Relaxed structures: Fe5Ga2Al

In Fe5Ga2Al, the spins of the Fe atoms were started parallel, alternating in sign from one plane of Fe to the next, or absent. Indices refer to the conventional cell of the ordered crystal (I4/mmm). On the tetragonal axes of the simpler crystal in which Al and Fe aren't told apart, (100) is of the type {110}. The atoms, the lattice and the sizes of the moments relaxed in each state.

Fe5Ga2Al (I4/mmm), spins ferromagnetic, relaxed in r2SCAN (GPAW) (doubtful):
{"group": "I4/mmm", "cell": {"a": 4.364, "c": 10.718}, "sites": [["Al", "2b", 0, 0, 0.5], ["Fe", "2a", 0, 0, 0], ["Fe", "8g", 0, 0.5, 0.1235], ["Ga", "4e", 0, 0, 0.2445]]}

Fe5Ga2Al (I4/mmm), spins ferromagnetic, relaxed in rMS-RPBEl (VASP) (doubtful):
{"group": "I4/mmm", "cell": {"a": 4.331, "c": 10.597}, "sites": [["Al", "2b", 0, 0, 0.5], ["Fe", "2a", 0, 0, 0], ["Fe", "8g", 0, 0.5, 0.1238], ["Ga", "4e", 0, 0, 0.2434]]}

Fe5Ga2Al (I4/mmm), no spin, relaxed in PBEsol (VASP):
{"group": "I4/mmm", "cell": {"a": 3.945, "c": 11.409}, "sites": [["Al", "2b", 0, 0, 0.5], ["Fe", "2a", 0, 0, 0], ["Fe", "8g", 0, 0.5, 0.1211], ["Ga", "4e", 0, 0, 0.2491]]}

Fe5Ga2Al (I4/mmm), no spin, relaxed in r2SCAN (GPAW):
{"group": "I4/mmm", "cell": {"a": 3.972, "c": 11.478}, "sites": [["Al", "2b", 0, 0, 0.5], ["Fe", "2a", 0, 0, 0], ["Fe", "8g", 0, 0.5, 0.1209], ["Ga", "4e", 0, 0, 0.2491]]}

Fe5Ga2Al (I4/mmm), no spin, relaxed in rMS-RPBEl (VASP):
{"group": "I4/mmm", "cell": {"a": 3.966, "c": 11.48}, "sites": [["Al", "2b", 0, 0, 0.5], ["Fe", "2a", 0, 0, 0], ["Fe", "8g", 0, 0.5, 0.121], ["Ga", "4e", 0, 0, 0.2491]]}
